Crystal record: HoMn4Fe2Al6 (Immm)

The starting structure is that of TbFe6Al6 (Immm), with Tb replaced by Ho, and the Fe on one of its sites replaced by Mn.

Method
VASP relaxed the atoms and the lattice in PBE, with PBE PAW potentials (Al, Mn_pv, Fe_pv, Ho_3), a 520 eV cutoff, Gaussian smearing of 0.1 eV and 6×6×6 k-points along the computed cell's own vectors. The spins are collinear and spin–orbit coupling is left out, so no moment has an orbital part. An atom's moment is the part within a sphere round it, so the atoms' moments needn't add up to the cell's. In a test, such moments on V to Ni lay typically 0.2 to 0.4 μB from measured ordered moments. In a test, a search of spin orders like the one below ended with antiparallel spins for three in four known antiferromagnets, and with parallel ones for seven in eight ferromagnets.

Computing times, on virtual CPUs of a shared Intel Xeon server
Method | k-points | Work | Runs | Total CPU time
PBE (VASP) | 6×6×6 | 1 cell of 13 atoms, relaxed | 7 | 4.3 h
A total includes any relaxation, mostly from another method's geometry, and further runs for band edges, spin states, other properties or references, whose cells and meshes can differ.

The 4f electrons of Ho are frozen in the core, as in Ho³⁺, so no computed moment includes theirs. By Hund's rules the free ion has 10 μB, from spin and orbit together, and a crystal's field can lower that. The PBE formation energy is against the pure elements, each relaxed by the same method, and has no fitted corrections. In a test on known compounds, such values lay typically 0.05 eV per atom from measured enthalpies, and over 0.18 in one case of ten. It doesn't show whether the crystal is stable against other compounds.

Results
Net spin moment of the 13-atom cell, without the 4f electrons of Ho: PBE gives 9.58 μB
Formation energy: PBE gives −0.288 eV/atom
Volume: PBE gives 14.35 Å³ per atom

In PBE the state given has parallel spins, and no gap or one of under 0.1 eV. Its spins started with sizes of 4 μB on Mn and 3 μB on Fe. The crystal was first relaxed from a start with parallel spins, and two other patterns of signs were then tried at that geometry. The first state is the one given. The nearest other had antiparallel spins that cancel, and lay 38 meV per atom of Fe or Mn above it. An order that wasn't tried may lie lower. The relaxation kept the symmetry of the atoms and their starting spins. Any distortions of under 0.02 Å were then averaged out.

Structure
The crystal is orthorhombic (Immm). Its 13-atom cell in POSCAR format:
HoMn4Fe2Al6
1.0
-2.5194 4.2739 4.3304
2.5194 -4.2739 4.3304
2.5194 4.2739 -4.3304
Al Mn Fe Ho
6 4 2 1
Direct
0.3463 0.3463 0
0.6537 0.6537 0
0.3372 0 0.3372
0.6628 0 0.6628
0.8102 0.3102 0.5
0.1898 0.6898 0.5
0 0.5 0
0 0 0.5
0.5 0.5 0.5
0.5 0 0
0.7584 0.5 0.2584
0.2416 0.5 0.7416
0 0 0

Spin moments in μB, without the 4f electrons of Ho, in the same order of atoms:
PBE: −0.05 −0.05 −0.04 −0.04 −0.05 −0.05 1.78 1.78 1.78 1.78 1.67 1.67 −0.30